Magnetic moments of Pb3MnV2O9 (Cmcm)

The starting structure is that of MnPbO3 (C2/c), with the Mn on one of its sites replaced by V.

Method
VASP relaxed the atoms and the lattice in PBE+U, with PBE PAW potentials (O, V_pv, Mn_pv, Pb_d), a 520 eV cutoff, Gaussian smearing of 0.05 eV, U = 3.25 eV on V d, U = 3.9 eV on Mn d and 5×5×2 k-points along the computed cell's own vectors. r2SCAN was run once at that geometry, with no U, from the same starting spins. The spins are collinear and spin–orbit coupling is left out, so no moment has an orbital part. An atom's moment is the part within a sphere round it, so the atoms' moments needn't add up to the cell's. In a test, such moments on V to Ni lay typically 0.2 to 0.4 μB from measured ordered moments. In a test, a search of spin orders like the one below ended with antiparallel spins for three in four known antiferromagnets, and with parallel ones for seven in eight ferromagnets.

Computing times, on virtual CPUs of a shared Intel Xeon server
Method | k-points | Work | Runs | Total CPU time
PBE+U (VASP) | 5×5×2 | 1 cell of 30 atoms, relaxed | 4 | 4.5 h
r2SCAN (VASP) | 5×5×2 | 1 cell of 30 atoms, fixed geometry | 1 | 2.8 h
A total includes any relaxation, mostly from another method's geometry, and further runs for band edges, spin states, other properties or references, whose cells and meshes can differ.

The PBE+U formation energy is against the pure elements, each relaxed by the same method but with no U on V or Mn. It includes the fitted corrections of Wang et al. (2021) that the Materials Project uses: −0.687 eV for each O, −1.700 eV for each V and −1.668 eV for each Mn. In a test on known compounds, such values lay typically 0.05 eV per atom from measured enthalpies, and over 0.18 in one case of ten. It doesn't show whether the crystal is stable against other compounds.

Structure
The crystal is orthorhombic (Cmcm). Its 30-atom cell in POSCAR format:
Pb3MnV2O9
1.0
2.8927 -5.0146 0.053
2.8927 5.0146 0.053
-0.2623 0 14.3071
O V Mn Pb
18 4 2 6
Direct
0.5527 0.4473 0.75
0.4473 0.5527 0.25
0.5331 0.9894 0.75
0.0106 0.4669 0.75
0.4669 0.0106 0.25
0.9894 0.5331 0.25
0.8398 0.1602 0.9022
0.8398 0.1602 0.5978
0.1602 0.8398 0.0978
0.1602 0.8398 0.4022
0.3633 0.1554 0.9131
0.8446 0.6367 0.5869
0.6367 0.8446 0.0869
0.1554 0.3633 0.4131
0.8446 0.6367 0.9131
0.3633 0.1554 0.5869
0.1554 0.3633 0.0869
0.6367 0.8446 0.4131
0.329 0.671 0.1447
0.329 0.671 0.3553
0.671 0.329 0.8553
0.671 0.329 0.6447
0 0 0
0 0 0.5
0.9674 0.0326 0.75
0.0326 0.9674 0.25
0.3137 0.6863 0.8778
0.3137 0.6863 0.6222
0.6863 0.3137 0.1222
0.6863 0.3137 0.3778

Spin moments in μB, in the same order of atoms:
PBE+U: −0.01 −0.01 0.00 0.00 0.00 0.00 −0.01 −0.01 −0.01 −0.01 −0.01 −0.01 −0.01 −0.01 −0.01 −0.01 −0.01 −0.01 0.16 0.16 0.16 0.16 4.56 4.56 0.00 0.00 0.00 0.00 0.00 0.00
r2SCAN: 0.00 0.00 0.00 0.00 0.00 0.00 0.00 0.00 0.00 0.00 0.00 0.00 0.00 0.00 0.00 0.00 0.00 0.00 0.19 0.19 0.19 0.19 4.44 4.44 0.00 0.00 0.00 0.00 0.00 0.00

Results
Property | Method and value
Net spin moment of the 30-atom cell | PBE+U gives 10.00 μB, r2SCAN gives 10.00 μB
Formation energy | PBE+U gives −1.999 eV/atom
Volume | PBE+U gives 13.84 Å³ per atom

In PBE+U the state given has parallel spins, and a gap at the computed k-points. Its spins started with sizes of 3 μB on V and 5 μB on Mn. The crystal was first relaxed from a start with parallel spins, and one other pattern of signs was then tried at that geometry. The first state is the one given. The other had antiparallel spins that cancel, and lay within 1 meV per atom of Mn of it, above or below. So small a difference leaves the true order open. The relaxation kept the symmetry of the atoms and their starting spins. Any distortions of under 0.02 Å were then averaged out. The crystal started in the space group C2/c and ended in Cmcm.